Relaxed structures: MnFe3

Films of MnFe3 with (0001) faces were cut to different thicknesses. Each has the bulk's composition, and bare surfaces. The in-plane lattice was held at the bulk's, and all atoms relaxed.

MnFe3 (P63/mmc), spin-polarized, relaxed in r2SCAN:
{"group": "P6_3/mmc", "cell": {"a": 5.299, "c": 4.289}, "sites": [["Fe", "6h", 0.1576, 0.3151, 0.75], ["Mn", "2c", "1/3", "2/3", 0.25]]}

The (0001) surface of MnFe3 (P63/mmc), 3.9 Å film, spin-polarized, relaxed in r2SCAN:
8
Lattice="5.3012 0 0 -2.6506 4.591 0 0 0 14.94" pbc="T T F"
Mn 2.651 1.53 6.03
Fe 0 1.619 6.596
Fe -1.248 3.781 6.596
Fe 1.248 3.781 6.596
Fe 1.402 0.81 8.344
Fe 3.899 0.81 8.344
Fe 2.651 2.972 8.344
Mn 0 3.061 8.91

The (0001) surface of MnFe3 (P63/mmc), 3.9 Å film, spin-polarized, relaxed in PBEsol (doubtful):
8
Lattice="4.8804 0 0 -2.4402 4.2265 0 0 0 14.94" pbc="T T F"
Mn 2.44 1.409 6.531
Fe 0 1.429 6.557
Fe -1.203 3.512 6.557
Fe 1.203 3.512 6.557
Fe 1.237 0.714 8.383
Fe 3.643 0.714 8.383
Mn 0 2.818 8.409
Fe 2.44 2.798 8.383

The (0001) surface of MnFe3 (P63/mmc), 5.8 Å film, spin-polarized, relaxed in r2SCAN:
12
Lattice="5.3012 0 0 -2.6506 4.591 0 0 0 16.88" pbc="T T F"
Mn 2.651 1.53 6.181
Fe 0 1.556 6.391
Fe -1.303 3.813 6.391
Fe 1.303 3.813 6.391
Fe 1.274 0.736 8.44
Fe 4.027 0.736 8.44
Mn 0 3.061 8.44
Fe 2.651 3.12 8.44
Fe 0 1.556 10.489
Fe -1.303 3.813 10.489
Fe 1.303 3.813 10.489
Mn 2.651 1.53 10.699

The (0001) surface of MnFe3 (P63/mmc), 5.8 Å film, spin-polarized, relaxed in PBEsol (doubtful):
12
Lattice="4.8804 0 0 -2.4402 4.2265 0 0 0 16.88" pbc="T T F"
Fe 0 1.425 6.474
Mn 2.44 1.409 6.515
Fe -1.206 3.514 6.474
Fe 1.206 3.514 6.474
Fe 1.182 0.682 8.44
Fe 3.699 0.682 8.44
Mn 0 2.818 8.44
Fe 2.44 2.862 8.44
Fe 0 1.425 10.406
Mn 2.44 1.409 10.365
Fe -1.206 3.514 10.406
Fe 1.206 3.514 10.406

The (0001) surface of MnFe3 (P63/mmc), 7.8 Å film, spin-polarized, relaxed in r2SCAN:
16
Lattice="5.3012 0 0 -2.6506 4.591 0 0 0 18.82" pbc="T T F"
Mn 2.651 1.53 5.961
Fe 0 1.588 6.321
Fe -1.275 3.797 6.321
Fe 1.275 3.797 6.321
Fe 1.263 0.729 8.294
Fe 4.038 0.729 8.294
Fe 2.651 3.133 8.294
Mn 0 3.061 8.464
Mn 2.651 1.53 10.356
Fe 0 1.458 10.526
Fe -1.388 3.862 10.526
Fe 1.388 3.862 10.526
Fe 1.376 0.794 12.499
Fe 3.926 0.794 12.499
Fe 2.651 3.003 12.499
Mn 0 3.061 12.859

The (0001) surface of MnFe3 (P63/mmc), 7.8 Å film, spin-polarized, relaxed in PBEsol (doubtful):
16
Lattice="4.8804 0 0 -2.4402 4.2265 0 0 0 18.82" pbc="T T F"
Fe 0 1.424 6.516
Mn 2.44 1.409 6.545
Fe -1.207 3.514 6.516
Fe 1.207 3.514 6.516
Fe 1.202 0.694 8.424
Fe 3.679 0.694 8.424
Fe 2.44 2.839 8.424
Mn 0 2.818 8.458
Fe 0 1.388 10.396
Mn 2.44 1.409 10.362
Fe -1.239 3.533 10.396
Fe 1.239 3.533 10.396
Fe 1.234 0.712 12.304
Fe 3.647 0.712 12.304
Mn 0 2.818 12.275
Fe 2.44 2.802 12.304

The (0001) surface of MnFe3 (P63/mmc), 9.7 Å film, spin-polarized, relaxed in r2SCAN:
20
Lattice="5.3012 0 0 -2.6506 4.591 0 0 0 20.7599" pbc="T T F"
Mn 2.651 1.53 5.875
Fe 0 1.581 6.234
Fe -1.281 3.8 6.234
Fe 1.281 3.8 6.234
Fe 1.282 0.74 8.198
Fe 4.019 0.74 8.198
Fe 2.651 3.11 8.198
Mn 0 3.061 8.362
Fe 0 1.403 10.38
Mn 2.651 1.53 10.38
Fe -1.436 3.89 10.38
Fe 1.436 3.89 10.38
Mn 0 3.061 12.398
Fe 1.282 0.74 12.562
Fe 4.019 0.74 12.562
Fe 2.651 3.11 12.562
Fe 0 1.581 14.526
Fe -1.281 3.8 14.526
Fe 1.281 3.8 14.526
Mn 2.651 1.53 14.885

The (0001) surface of MnFe3 (P63/mmc), 9.7 Å film, spin-polarized, relaxed in PBEsol (doubtful):
20
Lattice="4.8804 0 0 -2.4402 4.2265 0 0 0 20.7599" pbc="T T F"
Fe 0 1.426 6.512
Mn 2.44 1.409 6.544
Fe -1.205 3.513 6.512
Fe 1.205 3.513 6.512
Fe 1.202 0.694 8.433
Fe 3.679 0.694 8.433
Mn 0 2.818 8.449
Fe 2.44 2.839 8.433
Fe 0 1.406 10.38
Mn 2.44 1.409 10.38
Fe -1.222 3.523 10.38
Fe 1.222 3.523 10.38
Fe 1.202 0.694 12.326
Fe 3.679 0.694 12.326
Mn 0 2.818 12.311
Fe 2.44 2.839 12.326
Fe 0 1.426 14.248
Mn 2.44 1.409 14.216
Fe -1.205 3.513 14.248
Fe 1.205 3.513 14.248
